Relaxed structures: Ga5PAs4

In Ga5PAs4, one Ga atom in 15 (next to 4 As) was replaced by Si, In or Er. All runs used one cell of 30 atoms, in which the atoms and the lattice relaxed.

Si substituting for Ga (next to 4 As) in Ga5PAs4 (I-4), 1 in 15, relaxed in LDA (VASP):
{"group": "I-4", "cell": {"a": 8.831, "c": 16.693}, "sites": [["As", "8g", 0.0973, 0.2031, 0.9167], ["As", "8g", 0.0985, 0.1976, 0.5821], ["As", "8g", 0.1022, 0.2022, 0.2486], ["Ga", "4e", 0, 0, 0.1664], ["Ga", "8g", 0.0932, 0.6954, 0.3357], ["Ga", "8g", 0.0992, 0.6955, 0.6695], ["Ga", "8g", 0.0993, 0.6962, 0.0042], ["P", "2d", 0, 0.5, 0.75], ["P", "4f", 0, 0.5, 0.0832], ["Si", "2b", 0, 0, 0.5]]}

In substituting for Ga (next to 4 As) in Ga5PAs4 (I-4), 1 in 15, relaxed in LDA (VASP):
{"group": "I-4", "cell": {"a": 8.845, "c": 16.785}, "sites": [["As", "8g", 0.098, 0.2008, 0.2511], ["As", "8g", 0.1029, 0.2002, 0.9169], ["As", "8g", 0.1056, 0.2139, 0.5875], ["Ga", "4e", 0, 0, 0.1666], ["Ga", "8g", 0.0927, 0.6958, 0.0027], ["Ga", "8g", 0.0994, 0.6937, 0.6701], ["Ga", "8g", 0.1001, 0.6932, 0.335], ["In", "2b", 0, 0, 0.5], ["P", "2d", 0, 0.5, 0.75], ["P", "4f", 0, 0.5, 0.0838]]}
